Relaxed structures: Pb2SeTe

One point defect at a time was put into Pb2SeTe: Pb-on-Se antisite (site 2 of 3); Te-on-Pb antisite (site 5 of 6); Pb vacancy (site 6 of 6). The perfect cell has 24 atoms. Its lattice was held, and the atoms relaxed.

Pb2SeTe (P1), relaxed in r2SCAN (VASP):
24
Lattice="-2.598 -4.4954 7.3402 2.598 -4.4954 -7.3402 9.0788 2.2477 7.3352" pbc="T T T"
Pb 2.429 -4.495 -1.939
Pb 6.571 -2.249 -1.721
Te 3.802 -6.743 -0.045
Se 0.01 -4.495 0.014
Te 3.802 -2.247 -0.045
Se 0.01 0 0.014
Pb 1.165 -6.743 1.839
Pb 5.247 -4.495 1.773
Pb 1.165 -2.248 1.839
Pb 9.147 -2.248 1.775
Se 10.307 -4.495 3.621
Te 2.614 -4.495 3.683
Te 6.55 -2.248 3.69
Te 2.614 0 3.683
Pb -0.169 -4.495 5.402
Pb 7.856 -4.496 5.615
Pb 3.973 -2.249 5.619
Pb 7.856 -0.001 5.615
Se 5.271 -4.495 7.357
Se 5.271 0 7.357
Pb 2.649 -4.495 9.113
Pb 6.549 -2.248 9.115
Se 7.709 -4.495 10.961
Te 3.952 -2.248 11.03

Pb2SeTe (P1), relaxed in PBEsol (VASP):
24
Lattice="-2.5614 -4.4358 7.2407 2.5614 -4.4358 -7.2407 8.9601 2.2179 7.2391" pbc="T T T"
Pb 2.395 -4.435 -1.917
Pb 6.485 -2.219 -1.692
Te 3.742 -6.654 -0.045
Se 0.016 -4.435 0.017
Te 3.742 -2.218 -0.045
Se 0.016 0.001 0.017
Pb 5.183 -4.436 1.744
Pb 1.149 -6.653 1.816
Pb 1.149 -2.218 1.816
Pb 9.027 -2.218 1.75
Te 2.586 -4.435 3.639
Se 10.158 -4.436 3.576
Te 6.462 -2.218 3.642
Te 2.586 0.001 3.639
Pb -0.166 -4.435 5.323
Pb 7.759 -4.437 5.54
Pb 3.924 -2.219 5.549
Pb 7.759 -0.001 5.54
Se 5.2 -4.436 7.263
Se 5.2 0 7.263
Pb 2.622 -4.436 8.984
Pb 6.466 -2.218 8.991
Se 7.597 -4.436 10.817
Te 3.901 -2.218 10.883

A neutral Pb-on-Se antisite (site 2 of 3) in Pb2SeTe (P1), 24-atom cell, spin-polarized, relaxed in r2SCAN (VASP):
24
Lattice="-2.598 -4.4954 7.3402 2.598 -4.4954 -7.3402 9.0788 2.2477 7.3352" pbc="T T T"
Pb 2.444 -4.53 -1.929
Se 0.018 -8.974 0.014
Te 3.806 -6.747 -0.038
Se 0.027 -4.514 0.01
Te 3.778 -2.235 -0.041
Pb 1.186 -6.753 1.828
Pb 5.192 -4.485 1.783
Pb 1.142 -2.214 1.818
Pb 9.16 -2.187 1.761
Se 10.298 -4.486 3.636
Te 2.538 -4.497 3.66
Te 6.551 -2.244 3.695
Te 2.608 -0.01 3.688
Pb -0.181 -4.479 5.405
Pb 3.922 -6.671 5.592
Pb 7.877 -4.493 5.567
Pb 3.98 -2.298 5.631
Pb 7.932 -0.013 5.598
Se 5.263 -4.495 7.363
Pb 5.259 0.005 7.37
Pb 2.646 -4.503 9.137
Pb 6.595 -2.359 9.129
Se 7.763 -4.477 10.99
Te 3.947 -2.249 11.032

A neutral Pb-on-Se antisite (site 2 of 3) in Pb2SeTe (P1), 24-atom cell, spin-polarized, relaxed in PBEsol (VASP) (doubtful):
24
Lattice="-2.5614 -4.4358 7.2407 2.5614 -4.4358 -7.2407 8.9601 2.2179 7.2391" pbc="T T T"
Te 5.142 -4.425 -3.603
Pb 2.402 -4.454 -1.907
Se 0.019 -8.854 0.025
Te 3.752 -6.65 -0.045
Se 0.038 -4.456 0.016
Te 3.733 -2.231 -0.044
Pb 1.159 -6.664 1.813
Pb 5.155 -4.446 1.777
Pb 1.135 -2.192 1.791
Pb 9.057 -2.155 1.769
Se 10.146 -4.451 3.584
Te 2.498 -4.434 3.629
Te 6.459 -2.218 3.646
Pb -0.18 -4.427 5.341
Pb 3.919 -6.594 5.503
Pb 7.764 -4.436 5.511
Pb 3.921 -2.258 5.544
Pb 7.801 -0.004 5.544
Se 5.183 -4.437 7.251
Pb 5.175 0.016 7.278
Pb 2.621 -4.449 8.988
Pb 6.506 -2.282 8.999
Se 7.651 -4.421 10.821
Te 3.904 -2.232 10.877

A neutral Te-on-Pb antisite (site 5 of 6) in Pb2SeTe (P1), 24-atom cell, relaxed in r2SCAN (VASP):
24
Lattice="-2.598 -4.4954 7.3402 2.598 -4.4954 -7.3402 9.0788 2.2477 7.3352" pbc="T T T"
Se 1.341 -2.319 -3.625
Te 5.326 -4.347 -3.528
Pb 2.355 -4.52 -1.923
Te 6.351 -2.381 -1.781
Se 0.04 -8.823 -0.05
Te 3.963 -2.164 -0.144
Te 3.866 -6.719 -0.016
Se 0.02 -4.448 0.059
Pb 5.173 -4.498 1.798
Pb 9.095 -2.366 1.751
Pb 0.974 -2.297 1.779
Pb 1.131 -6.72 1.873
Te 2.529 -4.204 3.509
Se 10.358 -4.415 3.61
Te 6.598 -2.182 3.682
Te 6.437 -6.699 3.801
Pb -0.206 -4.51 5.369
Pb 7.735 -4.533 5.67
Pb 3.967 -2.297 5.657
Pb 7.754 -0.026 5.681
Se 5.267 -4.489 7.37
Se 5.465 -0.249 7.554
Pb 2.72 -4.466 9.109
Pb 6.458 -2.363 9.166

A neutral Te-on-Pb antisite (site 5 of 6) in Pb2SeTe (P1), 24-atom cell, relaxed in PBEsol (VASP):
24
Lattice="-2.5614 -4.4358 7.2407 2.5614 -4.4358 -7.2407 8.9601 2.2179 7.2391" pbc="T T T"
Te 5.194 -4.303 -3.49
Pb 2.362 -4.447 -1.915
Te 6.445 -2.204 -1.704
Te 3.887 -2.189 -0.134
Te 3.728 -6.667 -0.022
Se -0.01 -4.37 0.104
Pb 5.173 -4.439 1.74
Pb 8.999 -2.265 1.731
Pb 1.116 -6.63 1.831
Pb 1.127 -2.165 1.85
Te 2.509 -4.293 3.531
Te 6.461 -2.197 3.646
Se 10.156 -0.08 3.646
Te 6.326 -6.624 3.776
Pb -0.182 -4.439 5.291
Pb 7.739 -4.415 5.582
Pb 3.909 -2.23 5.567
Pb 7.724 -0.006 5.583
Se 8.964 -6.584 7.222
Se 5.147 -4.516 7.207
Se 5.265 -0.185 7.404
Pb 2.621 -4.423 9
Pb 6.432 -2.267 9.001
Se 7.609 -0.008 10.779

A neutral Pb vacancy (site 6 of 6) in Pb2SeTe (P1), 24-atom cell, relaxed in r2SCAN (VASP):
23
Lattice="-2.598 -4.4954 7.3402 2.598 -4.4954 -7.3402 9.0788 2.2477 7.3352" pbc="T T T"
Pb 6.594 -2.259 -1.674
Te 3.82 -6.713 -0.059
Te 3.827 -2.273 -0.062
Se 7.85 -4.452 -0.011
Se 0.05 -0.002 0.022
Se -0.039 -4.506 0.111
Pb 5.244 -4.486 1.725
Pb 9.183 -2.233 1.795
Pb 1.148 -6.708 1.853
Pb 1.139 -2.258 1.879
Te 2.631 -4.485 3.682
Te 6.587 -2.243 3.692
Te 2.59 -0.023 3.718
Pb -0.162 -4.474 5.355
Pb 7.837 -4.466 5.639
Pb 3.977 -2.226 5.642
Pb 7.931 -0.025 5.577
Se 5.324 -4.576 7.29
Pb 2.377 -4.49 9.102
Pb 6.621 -2.256 9.184
Se 7.714 -4.411 10.913
Se 7.745 -0.108 10.874
Te 3.933 -2.252 11.063

A neutral Pb vacancy (site 6 of 6) in Pb2SeTe (P1), 24-atom cell, relaxed in PBEsol (VASP):
23
Lattice="-2.5614 -4.4358 7.2407 2.5614 -4.4358 -7.2407 8.9601 2.2179 7.2391" pbc="T T T"
Te 5.111 -4.45 -3.562
Pb 6.504 -2.23 -1.649
Te 3.732 -6.579 -0.096
Te 3.732 -2.283 -0.087
Se -0.015 -4.441 0.083
Pb 5.206 -4.43 1.718
Pb 1.164 -6.633 1.838
Pb 9.076 -2.218 1.803
Pb 1.137 -2.218 1.853
Te 2.602 -4.42 3.638
Te 6.468 -2.183 3.625
Pb -0.14 -4.425 5.309
Pb 7.75 -4.41 5.533
Pb 7.849 -0.028 5.522
Pb 3.946 -2.212 5.589
Se 5.214 -4.492 7.228
Se -2.526 -4.425 7.256
Se 5.198 0.032 7.251
Pb 2.35 -4.427 8.927
Pb 6.536 -2.239 9.052
Se 7.621 -4.373 10.789
Se 7.616 -0.088 10.765
Te 3.873 -2.237 10.886
